Relaxed structures: Si

Biaxial strain was applied to pure Si in the (001) plane. Positive strain is tensile. The atoms and the rest of the lattice relaxed, so that the only stress is the imposed one.

Si (Pm-3m), unstable to distortion according to a learned potential, relaxed in PBEsol (GPAW):
{"group": "Pm-3m", "cell": {"a": 2.517}, "sites": [["Si", "1a", 0, 0, 0]]}

Si (Pm-3m), unstable to distortion according to a learned potential, relaxed in AM05 (VASP):
{"group": "Pm-3m", "cell": {"a": 2.506}, "sites": [["Si", "1a", 0, 0, 0]]}

Si (Pm-3m), unstable to distortion according to a learned potential, relaxed in optB88-vdW (SIESTA):
{"group": "Pm-3m", "cell": {"a": 2.578}, "sites": [["Si", "1a", 0, 0, 0]]}

Si (Pm-3m), +0.75% biaxial strain in the (001) plane, relaxed in PBEsol (GPAW) (doubtful: the k-mesh, or the interpolation on it, may be too coarse):
{"group": "P4/mmm", "cell": {"a": 2.536, "c": 2.517}, "sites": [["Si", "1a", 0, 0, 0]]}

Si (Pm-3m), +0.75% biaxial strain in the (001) plane, relaxed in AM05 (VASP) (doubtful: the k-mesh, or the interpolation on it, may be too coarse):
{"group": "P4/mmm", "cell": {"a": 2.524, "c": 2.505}, "sites": [["Si", "1a", 0, 0, 0]]}

Si (Pm-3m), +1.5% biaxial strain in the (001) plane, relaxed in PBEsol (GPAW) (doubtful: the k-mesh, or the interpolation on it, may be too coarse):
{"group": "P4/mmm", "cell": {"a": 2.555, "c": 2.512}, "sites": [["Si", "1a", 0, 0, 0]]}

Si (Pm-3m), +1.5% biaxial strain in the (001) plane, relaxed in AM05 (VASP) (doubtful: the k-mesh, or the interpolation on it, may be too coarse):
{"group": "P4/mmm", "cell": {"a": 2.543, "c": 2.501}, "sites": [["Si", "1a", 0, 0, 0]]}

Si (Pm-3m), +1.5% biaxial strain in the (001) plane, relaxed in r2SCAN (VASP) (doubtful: the k-mesh, or the interpolation on it, may be too coarse):
{"group": "P4/mmm", "cell": {"a": 2.564, "c": 2.516}, "sites": [["Si", "1a", 0, 0, 0]]}

Si (Pm-3m), +1.5% biaxial strain in the (001) plane, relaxed in optB88-vdW (SIESTA) (doubtful: the k-mesh, or the interpolation on it, may be too coarse):
{"group": "P4/mmm", "cell": {"a": 2.617, "c": 2.57}, "sites": [["Si", "1a", 0, 0, 0]]}

Si (Pm-3m), +2.25% biaxial strain in the (001) plane, relaxed in PBEsol (GPAW) (doubtful: the k-mesh, or the interpolation on it, may be too coarse):
{"group": "P4/mmm", "cell": {"a": 2.574, "c": 2.504}, "sites": [["Si", "1a", 0, 0, 0]]}

Si (Pm-3m), +2.25% biaxial strain in the (001) plane, relaxed in AM05 (VASP) (doubtful: the k-mesh, or the interpolation on it, may be too coarse):
{"group": "P4/mmm", "cell": {"a": 2.562, "c": 2.493}, "sites": [["Si", "1a", 0, 0, 0]]}

Si (Pm-3m), +2.25% biaxial strain in the (001) plane, relaxed in r2SCAN (VASP) (doubtful: the k-mesh, or the interpolation on it, may be too coarse):
{"group": "P4/mmm", "cell": {"a": 2.583, "c": 2.51}, "sites": [["Si", "1a", 0, 0, 0]]}

Si (Pm-3m), +2.25% biaxial strain in the (001) plane, relaxed in optB88-vdW (SIESTA) (doubtful: the k-mesh, or the interpolation on it, may be too coarse):
{"group": "P4/mmm", "cell": {"a": 2.636, "c": 2.567}, "sites": [["Si", "1a", 0, 0, 0]]}

Si (Pm-3m), +2.25% biaxial strain in the (001) plane, other dimensions held, relaxed in PBEsol (GPAW):
{"group": "P4/mmm", "cell": {"a": 2.574, "c": 2.517}, "sites": [["Si", "1a", 0, 0, 0]]}

Si (Pm-3m), +2.25% biaxial strain in the (001) plane, other dimensions held, relaxed in AM05 (VASP):
{"group": "P4/mmm", "cell": {"a": 2.562, "c": 2.506}, "sites": [["Si", "1a", 0, 0, 0]]}

Si (Pm-3m), +2.25% biaxial strain in the (001) plane, other dimensions held, relaxed in r2SCAN (VASP):
{"group": "P4/mmm", "cell": {"a": 2.583, "c": 2.526}, "sites": [["Si", "1a", 0, 0, 0]]}

Si (Pm-3m), +2.25% biaxial strain in the (001) plane, other dimensions held, relaxed in optB88-vdW (SIESTA):
{"group": "P4/mmm", "cell": {"a": 2.636, "c": 2.578}, "sites": [["Si", "1a", 0, 0, 0]]}
